Relaxed structures: PbSiGe2

A uniaxial stress strained PbSiGe2 along [100]. Positive strain is tensile. Indices refer to the conventional cell of the ordered crystal (P-4m2). On the cubic axes of the simpler crystal in which Si and Pb aren't told apart, [100] is of the type <110>. The atoms and the rest of the lattice relaxed, so that the only stress is the imposed one.

PbSiGe2 (P-4m2), -1.2% uniaxial strain along [100], relaxed in PBEsol (Quantum ESPRESSO):
{"group": "Pmm2", "cell": {"a": 4.094, "b": 4.153, "c": 6.044}, "sites": [["Ge", "1b", 0, 0.5, 0.7841], ["Ge", "1c", 0.5, 0, 0.2183], ["Pb", "1d", 0.5, 0.5, 0.4985], ["Si", "1a", 0, 0, 0.9991]]}

PbSiGe2 (P-4m2), +1.2% uniaxial strain along [100], relaxed in PBEsol (Quantum ESPRESSO):
{"group": "Pmm2", "cell": {"a": 4.139, "b": 4.194, "c": 5.984}, "sites": [["Ge", "1b", 0, 0.5, 0.7837], ["Ge", "1c", 0.5, 0, 0.2185], ["Pb", "1d", 0.5, 0.5, 0.4987], ["Si", "1a", 0, 0, 0.9992]]}

PbSiGe2 (P-4m2), +2.4% uniaxial strain along [100], relaxed in PBEsol (Quantum ESPRESSO):
{"group": "Pmm2", "cell": {"a": 4.133, "b": 4.243, "c": 5.956}, "sites": [["Ge", "1b", 0, 0.5, 0.7849], ["Ge", "1c", 0.5, 0, 0.2196], ["Pb", "1d", 0.5, 0.5, 0.4972], ["Si", "1a", 0, 0, 0.9983]]}

PbSiGe2 (P-4m2), +2.4% uniaxial strain along [100], other dimensions held, relaxed in PBEsol (Quantum ESPRESSO):
{"group": "Pmm2", "cell": {"a": 4.144, "b": 4.243, "c": 6.012}, "sites": [["Ge", "1b", 0, 0.5, 0.7844], ["Ge", "1c", 0.5, 0, 0.2195], ["Pb", "1d", 0.5, 0.5, 0.4975], ["Si", "1a", 0, 0, 0.9986]]}
